Relaxed structures: NbNiGe2Si2

In NbNiGe2Si2 at 5 GPa, every Nb atom was replaced by Hf or Ta. Each began in the structure of NbNiGe2Si2, and the atoms and the lattice relaxed at 5 GPa within its symmetry.

NbNiGe2Si2 (C2), at 5 GPa, relaxed in r2SCAN (VASP):
{"group": "C2", "cell": {"a": 4.597, "b": 8.339, "c": 4.931, "beta": 115.18}, "sites": [["Ge", "2a", 0, 0.1612, 0], ["Ge", "2b", 0, 0.5902, 0.5], ["Nb", "2a", 0, 0.4847, 0], ["Ni", "2b", 0, 0.283, 0.5], ["Si", "2a", 0, 0.8258, 0], ["Si", "2b", 0, 0.9052, 0.5]]}

HfNiGe2Si2 (C2), at 5 GPa, relaxed in PBEsol (VASP):
{"group": "C2", "cell": {"a": 4.888, "b": 8.06, "c": 5.08, "beta": 118.74}, "sites": [["Ge", "2a", 0, 0.834, 0], ["Ge", "2b", 0, 0.9216, 0.5], ["Hf", "2a", 0, 0.5003, 0], ["Ni", "2b", 0, 0.2444, 0.5], ["Si", "2a", 0, 0.1632, 0], ["Si", "2b", 0, 0.5865, 0.5]]}

HfNiGe2Si2 (C2), at 5 GPa, relaxed in r2SCAN (VASP):
{"group": "C2", "cell": {"a": 4.884, "b": 8.194, "c": 5.059, "beta": 118.59}, "sites": [["Ge", "2a", 0, 0.8326, 0], ["Ge", "2b", 0, 0.9215, 0.5], ["Hf", "2a", 0, 0.5004, 0], ["Ni", "2b", 0, 0.2377, 0.5], ["Si", "2a", 0, 0.1636, 0], ["Si", "2b", 0, 0.5941, 0.5]]}

TaNiGe2Si2 (C2), at 5 GPa, relaxed in PBEsol (VASP):
{"group": "C2", "cell": {"a": 4.597, "b": 8.262, "c": 4.888, "beta": 114.24}, "sites": [["Ge", "2a", 0, 0.1565, 0], ["Ge", "2b", 0, 0.5945, 0.5], ["Ni", "2b", 0, 0.2866, 0.5], ["Si", "2a", 0, 0.8199, 0], ["Si", "2b", 0, 0.9114, 0.5], ["Ta", "2a", 0, 0.4811, 0]]}

TaNiGe2Si2 (C2), at 5 GPa, relaxed in r2SCAN (VASP):
{"group": "C2", "cell": {"a": 4.596, "b": 8.375, "c": 4.888, "beta": 114.39}, "sites": [["Ge", "2a", 0, 0.1578, 0], ["Ge", "2b", 0, 0.594, 0.5], ["Ni", "2b", 0, 0.2913, 0.5], ["Si", "2a", 0, 0.8199, 0], ["Si", "2b", 0, 0.9062, 0.5], ["Ta", "2a", 0, 0.4808, 0]]}
